TiV2Si2C5 (P3m1)

TiV2Si2C5 was built from ZrNb2Si2C5 (P3m1; itself made from SiC by substitution) by replacing Zr by Ti, then replacing Nb by V.

How was it computed?
We optimised the atoms and lattice with plane-wave r2SCAN in our DFT code, keeping the symmetry. For comparison we relaxed it with the hybrid HSE06 (our DFT code) and PBEsol (our DFT code).

Computing times, on virtual CPUs of a shared AMD EPYC server
Method | k-points | One run
r2SCAN (our DFT code) | 11×11×2 | 31 s on 1 CPU
PBEsol (our DFT code) | 11×11×2 | 17 s on 1 CPU
r2SCAN+SOC (our DFT code) | 11×11×2 | 54 s on 1 CPU
r2SCAN-L (VASP) | 11×11×2 | not given
HSE06 (our DFT code) | 10×10×2 | 68 s on 2 CPUs
RPA@r2SCAN (VASP) | n/a | not given
One run is the wall time to compute the 10-atom cell from scratch, at fixed geometry with those k-points, plus any analysis of its bands, orbitals and charges, which differs between methods. The RPA's time for a cell covers about twenty starts of its program, on the primitive cell and several k-meshes, which count as one run.

The formation energy's elemental references include diamond-cubic C. HSE06 tends to make a metal's bands too wide and its moments too large, so a GGA is often nearer to measurement. The density of states is a broadened average over interpolated bands, and can be 20% or more from the value at the Fermi level itself.

Where are the atoms?
The crystal is trigonal, P3m1 (No. 156), with a = 3.149 Å, c = 13.135 Å. Its sites are C 1a (0, 0, 0.9521), 1c (2/3, 1/3, 0.3460), 1b (1/3, 2/3, 0.1421), 1a (0, 0, 0.5443), 1b (1/3, 2/3, 0.7623); Si 1a (0, 0, 0.8052), 1b (1/3, 2/3, 0.9969); Ti 1b (1/3, 2/3, 0.6027); V 1a (0, 0, 0.3979), 1c (2/3, 1/3, 0.2004).

What is known of its stability?
At 0 K, r2SCAN finds no imaginary vibration at the zone centre. The RPA's numerical error is about 5 meV per atom in a crystal with a clear gap and 15 in one without, or at times three times that, so it doesn't resolve smaller differences. In RPA@r2SCAN (VASP), at the r2SCAN geometry, this crystal's formation energy from the elements is −0.016 eV/atom.

What does the calculation predict?
Formation energy (eV/atom): r2SCAN gives −0.157, HSE06 gives −0.101, PBEsol gives −0.014
Volume per atom (Å³): r2SCAN gives 11.28, HSE06 gives 11.14, PBEsol gives 11.15
Bulk modulus (GPa): PBEsol gives 207
Density of states at E_F (states/eV per atom): r2SCAN gives 0.45, HSE06 gives 0.29, PBEsol gives 0.49
Shear modulus (GPa): PBEsol gives 76
Debye temperature from elasticity (K): PBEsol gives 657

It has no band gap in r2SCAN, and the states at the Fermi level are mainly V d. It has none in HSE06 either. The machine-learned potential PET-MAD-S 1.6 disagrees on the shear modulus, giving 107 GPa.